Relaxed structures: TiTaNb2N4

In TiTaNb2N4, every Ti atom was replaced by V, Zr or Hf. Each began in the structure of TiTaNb2N4, and the atoms and the lattice relaxed within its symmetry.

ZrTaNb2N4 (P3m1), relaxed in r2SCAN (VASP):
{"group": "P3m1", "cell": {"a": 2.985, "c": 11.574}, "sites": [["N", "1c", "2/3", "1/3", 0.258], ["N", "1c", "2/3", "1/3", 0.5016], ["N", "1c", "2/3", "1/3", 0.749], ["N", "1c", "2/3", "1/3", 0.9915], ["Nb", "1a", 0, 0, 0.3771], ["Nb", "1a", 0, 0, 0.6247], ["Ta", "1a", 0, 0, 0.8728], ["Zr", "1a", 0, 0, 0.1254]]}

ZrTaNb2N4 (P3m1), relaxed in PBEsol (VASP):
{"group": "P3m1", "cell": {"a": 2.966, "c": 11.5}, "sites": [["N", "1c", "2/3", "1/3", 0.2582], ["N", "1c", "2/3", "1/3", 0.5016], ["N", "1c", "2/3", "1/3", 0.7487], ["N", "1c", "2/3", "1/3", 0.9916], ["Nb", "1a", 0, 0, 0.3772], ["Nb", "1a", 0, 0, 0.6246], ["Ta", "1a", 0, 0, 0.8727], ["Zr", "1a", 0, 0, 0.1255]]}

HfTaNb2N4 (P3m1), relaxed in r2SCAN (VASP):
{"group": "P3m1", "cell": {"a": 2.975, "c": 11.533}, "sites": [["Hf", "1a", 0, 0, 0.1254], ["N", "1c", "2/3", "1/3", 0.2542], ["N", "1c", "2/3", "1/3", 0.5009], ["N", "1c", "2/3", "1/3", 0.7497], ["N", "1c", "2/3", "1/3", 0.9951], ["Nb", "1a", 0, 0, 0.376], ["Nb", "1a", 0, 0, 0.6247], ["Ta", "1a", 0, 0, 0.8739]]}

HfTaNb2N4 (P3m1), relaxed in PBEsol (VASP):
{"group": "P3m1", "cell": {"a": 2.957, "c": 11.465}, "sites": [["Hf", "1a", 0, 0, 0.1255], ["N", "1c", "2/3", "1/3", 0.2551], ["N", "1c", "2/3", "1/3", 0.501], ["N", "1c", "2/3", "1/3", 0.7492], ["N", "1c", "2/3", "1/3", 0.9946], ["Nb", "1a", 0, 0, 0.3763], ["Nb", "1a", 0, 0, 0.6246], ["Ta", "1a", 0, 0, 0.8736]]}

HfTaNb2N4 (P3m1), held on the lattice of TiTaNb2N4, relaxed in r2SCAN (VASP):
{"group": "P3m1", "cell": {"a": 2.939, "c": 11.323}, "sites": [["Hf", "1a", 0, 0, 0.1255], ["N", "1c", "2/3", "1/3", 0.2539], ["N", "1c", "2/3", "1/3", 0.5007], ["N", "1c", "2/3", "1/3", 0.7496], ["N", "1c", "2/3", "1/3", 0.9957], ["Nb", "1a", 0, 0, 0.3759], ["Nb", "1a", 0, 0, 0.6247], ["Ta", "1a", 0, 0, 0.874]]}

HfTaNb2N4 (P3m1), held on the lattice of TiTaNb2N4, relaxed in PBEsol (VASP):
{"group": "P3m1", "cell": {"a": 2.92, "c": 11.25}, "sites": [["Hf", "1a", 0, 0, 0.1255], ["N", "1c", "2/3", "1/3", 0.2547], ["N", "1c", "2/3", "1/3", 0.5008], ["N", "1c", "2/3", "1/3", 0.7492], ["N", "1c", "2/3", "1/3", 0.9953], ["Nb", "1a", 0, 0, 0.3761], ["Nb", "1a", 0, 0, 0.6246], ["Ta", "1a", 0, 0, 0.8738]]}
